Ta2NbAsSb2 (Amm2)

Ta2NbAsSb2 was derived from Ta2NbAsP2 (Amm2; itself made from TaP by substitution) by replacing P by Sb.

Structure relaxed by r2SCAN in our DFT code. Relaxed separately: the hybrid HSE06 (our DFT code), PBEsol (our DFT code) and the machine-learned potential PET-OMAD-S.

Computing times, on virtual CPUs of a shared AMD EPYC server
Method | k-points | One run
r2SCAN (our DFT code) | 10×7×7 | 2 min on 1 CPU
r2SCAN (VASP) | 10×7×7 | not given
PBEsol (our DFT code) | 10×7×7 | 57 s on 1 CPU
r2SCAN+D3(BJ) (our DFT code) | 10×7×7 | 72 s on 2 CPUs
TM (VASP) | 10×7×7 | not given
HSE06 (our DFT code) | 8×6×6 | 82 s on 4 CPUs
HSE12s (our DFT code) | 8×6×6 | 91 s on 4 CPUs
PET-OMAD-S | n/a | under 1 s on 1 CPU
PBEsol+DMFT (w2dynamics) | 10×6×6 | not given
One run is the wall time to compute the 6-atom cell from scratch, at fixed geometry with those k-points, plus any analysis of its bands, orbitals and charges, which differs between methods. DMFT's k-points and times are for primitive cells, which can have fewer atoms, and one run covers its bands and all the iterations of its loop.

HSE06 tends to make a metal's bands too wide and its moments too large, so a GGA is often nearer to measurement. The density of states is a broadened average over interpolated bands, and can be 20% or more from the value at the Fermi level itself.

The crystal is orthorhombic (Amm2). Its primitive cell in fractional coordinates:
a, b, c = 3.621, 6.172, 6.172 Å; α, β, γ = 119.91°, 90°, 90°
Sb 0.5 0.6671 0.3331
Sb 0.5 0.3331 0.6671
As 0.5 0.9995 0.9995
Nb 0 0.3106 0.3106
Ta 0 0.6903 0.9993
Ta 0 0.9993 0.6903

At 0 K, r2SCAN finds no imaginary vibration at the zone centre.

Formation energy (eV/atom): r2SCAN gives −0.249, HSE06 gives −0.333, PBEsol gives −0.247, PET-OMAD-S gives −0.259
Volume per atom (Å³): r2SCAN gives 19.93, HSE06 gives 19.62, PBEsol gives 19.42, PET-OMAD-S gives 19.48
Bulk modulus (GPa): HSE06 gives 155, PBEsol gives 152, PET-OMAD-S gives 146
Density of states at E_F (states/eV per atom): r2SCAN gives 0.19, HSE06 gives 0.15, PBEsol gives 0.20
Shear modulus (GPa): HSE06 gives 92, PBEsol gives 87, PET-OMAD-S gives 84
Debye temperature from elasticity (K): HSE06 gives 355, PBEsol gives 346, PET-OMAD-S gives 341
Highest phonon at Γ (cm⁻¹): r2SCAN gives 242, HSE06 gives 250, PBEsol gives 247, PET-OMAD-S gives 257

It has no band gap in r2SCAN, and the states at the Fermi level are mainly Ta d and Nb d. It has none in HSE06 or HSE12s either. Dynamical mean-field theory (PBEsol+DMFT in w2dynamics; U = 3.1 eV and J = 0.48 eV on Nb d; a static U of 2 eV on As p and 2 eV on Sb p) describes the paramagnet at 600 K. Such results depend on U and J, and some true Mott insulators stay metals. The paramagnet is a Fermi liquid. It has a mass enhancement of 1.0 and no large unscreened d moment.